Relaxed structures: BaZrO3

A uniaxial stress strained BaZrO3 along [001]. Positive strain is tensile. The atoms and the rest of the lattice relaxed, so that the only stress is the imposed one.

BaZrO3 (Pm-3m), -2.4% uniaxial strain along [001], relaxed in PBEsol (VASP):
{"group": "P4/mmm", "cell": {"a": 4.212, "c": 4.09}, "sites": [["Ba", "1d", 0.5, 0.5, 0.5], ["O", "1b", 0, 0, 0.5], ["O", "2f", 0, 0.5, 0], ["Zr", "1a", 0, 0, 0]]}

BaZrO3 (Pm-3m), -1.2% uniaxial strain along [001], relaxed in PBEsol (VASP):
{"group": "P4/mmm", "cell": {"a": 4.201, "c": 4.14}, "sites": [["Ba", "1d", 0.5, 0.5, 0.5], ["O", "1b", 0, 0, 0.5], ["O", "2f", 0, 0.5, 0], ["Zr", "1a", 0, 0, 0]]}

BaZrO3 (Pm-3m), +1.2% uniaxial strain along [001], relaxed in PBEsol (VASP):
{"group": "P4/mmm", "cell": {"a": 4.18, "c": 4.241}, "sites": [["Ba", "1d", 0.5, 0.5, 0.5], ["O", "1b", 0, 0, 0.5], ["O", "2f", 0, 0.5, 0], ["Zr", "1a", 0, 0, 0]]}

BaZrO3 (Pm-3m), +2.4% uniaxial strain along [001], relaxed in PBEsol (VASP):
{"group": "P4/mmm", "cell": {"a": 4.171, "c": 4.291}, "sites": [["Ba", "1d", 0.5, 0.5, 0.5], ["O", "1b", 0, 0, 0.5], ["O", "2f", 0, 0.5, 0], ["Zr", "1a", 0, 0, 0]]}

BaZrO3 (Pm-3m), +2.4% uniaxial strain along [001], other dimensions held, relaxed in PBEsol (VASP):
{"group": "P4/mmm", "cell": {"a": 4.191, "c": 4.291}, "sites": [["Ba", "1d", 0.5, 0.5, 0.5], ["O", "1b", 0, 0, 0.5], ["O", "2f", 0, 0.5, 0], ["Zr", "1a", 0, 0, 0]]}
